Crystal record: WPtRh (P4/nmm)

WPtRh was modelled from WPtCu (P4/nmm) by replacing Cu by Rh.

We optimised the atoms and lattice with plane-wave r2SCAN in our DFT code, keeping the symmetry. For comparison we relaxed it with the hybrid HSE06 (our DFT code), PBEsol (our DFT code) and the machine-learned potential PET-OMat-S.

Computing times, on virtual CPUs of a shared AMD EPYC server
Method | k-points | One run
r2SCAN (our DFT code) | 15×15×4 | 82 s on 1 CPU
r2SCAN (VASP) | 15×15×4 | not given
PBEsol (our DFT code) | 15×15×4 | 44 s on 1 CPU
r2SCAN (our DFT code, second run) | 15×15×4 | 47 s on 1 CPU
HISS (our DFT code) | 12×12×3 | 54 s on 6 CPUs
HSE06 (our DFT code) | 12×12×3 | 55 s on 6 CPUs
PET-OMat-S | n/a | under 1 s on 1 CPU
One run is the wall time to compute the 6-atom cell from scratch, at fixed geometry with those k-points, plus any analysis of its bands, orbitals and charges, which differs between methods.

HSE06 tends to make a metal's bands too wide and its moments too large, so a GGA is often nearer to measurement. The density of states is a broadened average over interpolated bands, and can be 20% or more from the value at the Fermi level itself.

The crystal is tetragonal (P4/nmm). Its primitive cell in extended XYZ format, in Å:
6
Lattice="0 -1.9295 1.9295 0 1.9295 1.9295 -12.0677 0 0" pbc="T T T"
Rh -5.152 -0.965 0.965
Rh -6.916 0.965 0.965
W -1.105 -0.965 0.965
W -10.963 0.965 0.965
Pt -9.031 -0.965 0.965
Pt -3.037 0.965 0.965

At 0 K, r2SCAN finds no imaginary vibration at the zone centre.

Property | Method and value
Formation energy (eV/atom) | r2SCAN gives −0.087, HSE06 gives −0.101, PBEsol gives −0.097, PET-OMat-S gives −0.100
Volume per atom (Å³) | r2SCAN gives 14.98, HSE06 gives 14.83, PBEsol gives 14.75, PET-OMat-S gives 15.28
Bulk modulus (GPa) | PBEsol gives 291, PET-OMat-S gives 244
Density of states at E_F (states/eV per atom) | r2SCAN gives 1.04, HSE06 gives 0.60, PBEsol gives 1.12
Shear modulus (GPa) | PBEsol gives 119, PET-OMat-S gives 98
Debye temperature from elasticity (K) | PBEsol gives 349, PET-OMat-S gives 319
Highest phonon at Γ (cm⁻¹) | r2SCAN gives 235, HSE06 gives 251, PBEsol gives 239, PET-OMat-S gives 223

It has no band gap in r2SCAN, and the states at the Fermi level are mainly Rh d. It has none in HISS or HSE06 either.